Relaxed structures: InP

Superlattices of InP and GaP were built with (0001) interfaces. Each has n planes of In and then n of Ga, and n was varied. Each stands free: its atoms and lattice relaxed, so the two kinds of layer share one in-plane lattice. The two pure crystals are given unstrained, in the same structure.

InGaP2 (P3m1), 1 + 1 superlattice, relaxed in r2SCAN (VASP):
{"group": "P3m1", "cell": {"a": 4.0, "c": 6.621}, "sites": [["Ga", "1a", 0, 0, 0.0006], ["In", "1c", "2/3", "1/3", 0.5021], ["P", "1a", 0, 0, 0.3573], ["P", "1c", "2/3", "1/3", 0.8883]]}

InGaP2 (P3m1), 1 + 1 superlattice, relaxed in PBEsol (VASP):
{"group": "P3m1", "cell": {"a": 3.986, "c": 6.594}, "sites": [["Ga", "1a", 0, 0, 0.9999], ["In", "1c", "2/3", "1/3", 0.5025], ["P", "1a", 0, 0, 0.3573], ["P", "1c", "2/3", "1/3", 0.8884]]}

InGaP2 (P3m1), 1 + 1 superlattice, relaxed in LDA (GPAW):
{"group": "P3m1", "cell": {"a": 3.962, "c": 6.551}, "sites": [["Ga", "1a", 0, 0, 0.9997], ["In", "1c", "2/3", "1/3", 0.5023], ["P", "1a", 0, 0, 0.3593], ["P", "1c", "2/3", "1/3", 0.8868]]}

InGaP2 (P3m1), 1 + 1 superlattice, relaxed in OFR2 (VASP):
{"group": "P3m1", "cell": {"a": 3.983, "c": 6.598}, "sites": [["Ga", "1a", 0, 0, 0.0003], ["In", "1c", "2/3", "1/3", 0.5026], ["P", "1a", 0, 0, 0.3568], ["P", "1c", "2/3", "1/3", 0.8885]]}

InGaP2 (P3m1), 1 + 1 superlattice, relaxed in HSE06 (VASP):
{"group": "P3m1", "cell": {"a": 4.002, "c": 6.61}, "sites": [["Ga", "1a", 0, 0, 0.0002], ["In", "1c", "2/3", "1/3", 0.5018], ["P", "1a", 0, 0, 0.3582], ["P", "1c", "2/3", "1/3", 0.888]]}

InGaP2 (P3m1), 2 + 2 superlattice, relaxed in r2SCAN (VASP):
{"group": "P3m1", "cell": {"a": 4.001, "c": 13.245}, "sites": [["Ga", "1a", 0, 0, 0.5076], ["Ga", "1c", "2/3", "1/3", 0.7433], ["In", "1a", 0, 0, 0.9938], ["In", "1c", "2/3", "1/3", 0.2581], ["P", "1a", 0, 0, 0.1856], ["P", "1a", 0, 0, 0.687], ["P", "1c", "2/3", "1/3", 0.4512], ["P", "1c", "2/3", "1/3", 0.9216]]}

InGaP2 (P3m1), 2 + 2 superlattice, relaxed in PBEsol (VASP):
{"group": "P3m1", "cell": {"a": 3.986, "c": 13.192}, "sites": [["Ga", "1a", 0, 0, 0.5073], ["Ga", "1c", "2/3", "1/3", 0.7431], ["In", "1a", 0, 0, 0.994], ["In", "1c", "2/3", "1/3", 0.2582], ["P", "1a", 0, 0, 0.1856], ["P", "1a", 0, 0, 0.6871], ["P", "1c", "2/3", "1/3", 0.4512], ["P", "1c", "2/3", "1/3", 0.9217]]}

InGaP2 (P3m1), 2 + 2 superlattice, relaxed in HSE06 (VASP):
{"group": "P3m1", "cell": {"a": 4.003, "c": 13.227}, "sites": [["Ga", "1a", 0, 0, 0.5072], ["Ga", "1c", "2/3", "1/3", 0.7434], ["In", "1a", 0, 0, 0.9939], ["In", "1c", "2/3", "1/3", 0.2577], ["P", "1a", 0, 0, 0.1858], ["P", "1a", 0, 0, 0.6872], ["P", "1c", "2/3", "1/3", 0.4508], ["P", "1c", "2/3", "1/3", 0.9223]]}

InGaP2 (P3m1), 3 + 3 superlattice, relaxed in r2SCAN (VASP):
{"group": "P3m1", "cell": {"a": 4.0, "c": 19.871}, "sites": [["Ga", "1a", 0, 0, 0.3431], ["Ga", "1a", 0, 0, 0.6575], ["Ga", "1c", "2/3", "1/3", 0.5004], ["In", "1a", 0, 0, 0.0006], ["In", "1c", "2/3", "1/3", 0.1768], ["In", "1c", "2/3", "1/3", 0.8246], ["P", "1a", 0, 0, 0.1284], ["P", "1a", 0, 0, 0.4627], ["P", "1a", 0, 0, 0.7764], ["P", "1c", "2/3", "1/3", 0.3055], ["P", "1c", "2/3", "1/3", 0.62], ["P", "1c", "2/3", "1/3", 0.9524]]}

InGaP2 (P3m1), 3 + 3 superlattice, relaxed in PBEsol (VASP):
{"group": "P3m1", "cell": {"a": 3.986, "c": 19.795}, "sites": [["Ga", "1a", 0, 0, 0.3428], ["Ga", "1a", 0, 0, 0.6574], ["Ga", "1c", "2/3", "1/3", 0.5002], ["In", "1a", 0, 0, 0.0007], ["In", "1c", "2/3", "1/3", 0.1769], ["In", "1c", "2/3", "1/3", 0.8247], ["P", "1a", 0, 0, 0.1285], ["P", "1a", 0, 0, 0.4626], ["P", "1a", 0, 0, 0.7765], ["P", "1c", "2/3", "1/3", 0.3055], ["P", "1c", "2/3", "1/3", 0.62], ["P", "1c", "2/3", "1/3", 0.9524]]}

InGaP2 (P3m1), 3 + 3 superlattice, relaxed in HSE06 (VASP):
{"group": "P3m1", "cell": {"a": 4.004, "c": 19.851}, "sites": [["Ga", "1a", 0, 0, 0.3426], ["Ga", "1a", 0, 0, 0.6577], ["Ga", "1c", "2/3", "1/3", 0.5002], ["In", "1a", 0, 0, 0.0005], ["In", "1c", "2/3", "1/3", 0.1763], ["In", "1c", "2/3", "1/3", 0.8247], ["P", "1a", 0, 0, 0.1284], ["P", "1a", 0, 0, 0.4626], ["P", "1a", 0, 0, 0.777], ["P", "1c", "2/3", "1/3", 0.3051], ["P", "1c", "2/3", "1/3", 0.6202], ["P", "1c", "2/3", "1/3", 0.9527]]}

GaP (P63mc), relaxed in r2SCAN (VASP):
{"group": "P6_3mc", "cell": {"a": 3.84, "c": 6.336}, "sites": [["Ga", "2b", "1/3", "2/3", 0.0002], ["P", "2b", "1/3", "2/3", 0.3739]]}

GaP (P63mc), relaxed in OFR2 (VASP):
{"group": "P6_3mc", "cell": {"a": 3.828, "c": 6.312}, "sites": [["Ga", "2b", "1/3", "2/3", 0.0001], ["P", "2b", "1/3", "2/3", 0.374]]}
